Crystal record: FeZn2As2O8 (P21/c)

The starting structure is that of MgZn2As2O8 (P21/c), with Mg replaced by Fe.

Method
VASP relaxed the atoms and the lattice in PBE+U, with PBE PAW potentials (O, Fe_pv, Zn, As), a 520 eV cutoff, Gaussian smearing of 0.05 eV, U = 5.3 eV on Fe d and 5×3×3 k-points along the computed cell's own vectors. r2SCAN was run once at that geometry, with no U, from the same starting spins. The spins are collinear and spin–orbit coupling is left out, so no moment has an orbital part. An atom's moment is the part within a sphere round it, so the atoms' moments needn't add up to the cell's. In a test, such moments on V to Ni lay typically 0.2 to 0.4 μB from measured ordered moments. In a test, a search of spin orders like the one below ended with antiparallel spins for three in four known antiferromagnets, and with parallel ones for seven in eight ferromagnets.

Computing times, on virtual CPUs of a shared Intel Xeon server
Method | k-points | Work | Runs | Total CPU time
PBE+U (VASP) | 5×3×3 | 1 cell of 26 atoms, relaxed | 7 | 16 h
r2SCAN (VASP) | 5×3×3 | 1 cell of 26 atoms, fixed geometry | 1 | 2.3 h
A total includes any relaxation, mostly from another method's geometry, and further runs for band edges, spin states, other properties or references, whose cells and meshes can differ.

The PBE+U formation energy is against the pure elements, each relaxed by the same method but with no U on Fe. It includes the fitted corrections of Wang et al. (2021) that the Materials Project uses: −0.687 eV for each O and −2.256 eV for each Fe. In a test on known compounds, such values lay typically 0.05 eV per atom from measured enthalpies, and over 0.18 in one case of ten. It doesn't show whether the crystal is stable against other compounds.

Structure
The crystal is monoclinic (P21/c). Its 26-atom cell in fractional coordinates:
a, b, c = 5.36, 8.671, 9.088 Å; α, β, γ = 90°, 119.93°, 90°
O 0.2889 0.6417 0.467
O 0.7111 0.3583 0.533
O 0.7111 0.1417 0.033
O 0.2889 0.8583 0.967
O 0.2039 0.5661 0.1369
O 0.7961 0.4339 0.8631
O 0.7961 0.0661 0.3631
O 0.2039 0.9339 0.6369
O 0.1758 0.8693 0.2454
O 0.8242 0.1307 0.7546
O 0.8242 0.3693 0.2546
O 0.1758 0.6307 0.7454
O 0.7179 0.6954 0.3787
O 0.2821 0.3046 0.6213
O 0.2821 0.1954 0.1213
O 0.7179 0.8046 0.8787
Fe 0 0 0
Fe 0 0.5 0.5
Zn 0.0125 0.3609 0.1095
Zn 0.9875 0.6391 0.8905
Zn 0.9875 0.8609 0.3905
Zn 0.0125 0.1391 0.6095
As 0.3529 0.6925 0.3067
As 0.6471 0.3075 0.6933
As 0.6471 0.1925 0.1933
As 0.3529 0.8075 0.8067

Spin moments in μB, in the same order of atoms:
PBE+U: −0.01 −0.01 0.01 0.01 0.00 0.00 0.00 0.00 0.01 0.01 −0.01 −0.01 −0.02 −0.02 0.02 0.02 3.76 −3.76 0.00 0.00 0.00 0.00 0.00 0.00 0.00 0.00
r2SCAN: −0.02 −0.02 0.02 0.02 0.00 0.00 0.00 0.00 0.02 0.02 −0.02 −0.02 −0.03 −0.03 0.03 0.03 3.68 −3.68 0.00 0.00 0.00 0.00 −0.01 −0.01 0.01 0.01

Results
Property | Method and value
Net spin moment of the 26-atom cell | PBE+U gives 0.00 μB, r2SCAN gives 0.00 μB
Formation energy | PBE+U gives −1.760 eV/atom
Volume | PBE+U gives 14.08 Å³ per atom

In PBE+U the state given has antiparallel spins that cancel, and a gap at the computed k-points. Its spins started with sizes of 5 μB on Fe. The crystal was first relaxed from a start with parallel spins, and one other pattern of signs was then tried at that geometry. That lay 1 meV per atom of Fe below the first state, so it was relaxed in its turn and is the one given. The first had parallel spins, with a net moment of 8.00 μB for this cell. So small a difference leaves the true order open. The relaxation kept the symmetry of the atoms and their starting spins. Any distortions of under 0.02 Å were then averaged out.